Crystal record: RuVMo2N2 (Amm2)

RuVMo2N2 was modelled from TiVMo2N2 (Amm2; itself made from Ti2N by substitution) by replacing Ti by Ru.

How was it computed?
We optimised the atoms and lattice with plane-wave r2SCAN in our DFT code, keeping the symmetry. For comparison we relaxed it with the hybrid HSE06 (our DFT code) and PBEsol (our DFT code).

Computing times, on virtual CPUs of a shared AMD EPYC server
Method | k-points | One run
r2SCAN (our DFT code) | 13×8×8 | 85 s on 1 CPU
r2SCAN (VASP) | 13×8×8 | not given
PBEsol (our DFT code) | 13×8×8 | 62 s on 1 CPU
SCAN+rVV10 (VASP) | 13×8×8 | not given
r2SCAN+SOC (our DFT code) | 13×8×8 | 2.3 min on 4 CPUs
HSE06 (our DFT code) | 11×7×7 | 78 s on 4 CPUs
HISS (our DFT code) | 11×7×7 | 81 s on 4 CPUs
RPA@r2SCAN (VASP) | n/a | not given
PBEsol+DMFT (w2dynamics) | 14×8×8 | not given
One run is the wall time to compute the 6-atom cell from scratch, at fixed geometry with those k-points, plus any analysis of its bands, orbitals and charges, which differs between methods. The RPA's time for a cell covers about twenty starts of its program, on the primitive cell and several k-meshes, which count as one run. DMFT's k-points and times are for primitive cells, which can have fewer atoms, and one run covers its bands and all the iterations of its loop.

A machine-learned potential finds that this structure, once disturbed, distorts and gains at least 62 meV per atom. HSE06 tends to make a metal's bands too wide and its moments too large, so a GGA is often nearer to measurement. The density of states is a broadened average over interpolated bands, and can be 20% or more from the value at the Fermi level itself.

Where are the atoms?
The crystal is orthorhombic (Amm2). Its primitive cell in extended XYZ format, in Å:
6
Lattice="2.853 0 0 0 3.6346 3.3817 0 -3.6346 3.3817" pbc="T T T"
N 1.427 0 3.308
N 0 0 0.034
Ru 0 0 4.838
V 0 0 1.988
Mo 1.427 2.035 3.37
Mo 1.427 -2.035 3.37

What does the calculation predict?
Method | Formation energy (eV/atom) | Volume per atom (Å³) | Density of states at E_F (states/eV per atom) | Highest phonon at Γ (cm⁻¹)
r2SCAN | −0.262 | 11.69 | 0.86 | n/a
HSE06 | −0.204 | 11.43 | 0.52 | n/a
PBEsol | −0.335 | 11.48 | 0.92 | 685

It has no band gap in r2SCAN, and the states at the Fermi level are mainly Mo d, V d and Ru d. It has none in HSE06 or HISS either. Dynamical mean-field theory (PBEsol+DMFT in w2dynamics; U = 3.7 eV and J = 0.53 eV on Mo d; U = 4.8 eV and J = 0.62 eV on Ru d; U = 5.8 eV and J = 0.64 eV on V d; a static U of 6 eV on N p) describes the paramagnet at 600 K. Such results depend on U and J, and some true Mott insulators stay metals. The paramagnet is a Fermi liquid. It has a mass enhancement of 1.2 and no large unscreened d moment.

What is known of its stability?
At 0 K, PBEsol finds it unstable, with imaginary vibration at the zone centre (down to 97i cm⁻¹). The RPA's numerical error is about 5 meV per atom in a crystal with a clear gap and 15 in one without, or at times three times that, so it doesn't resolve smaller differences. In RPA@r2SCAN (VASP), at the r2SCAN geometry, this crystal's formation energy from the elements is −0.181 eV/atom.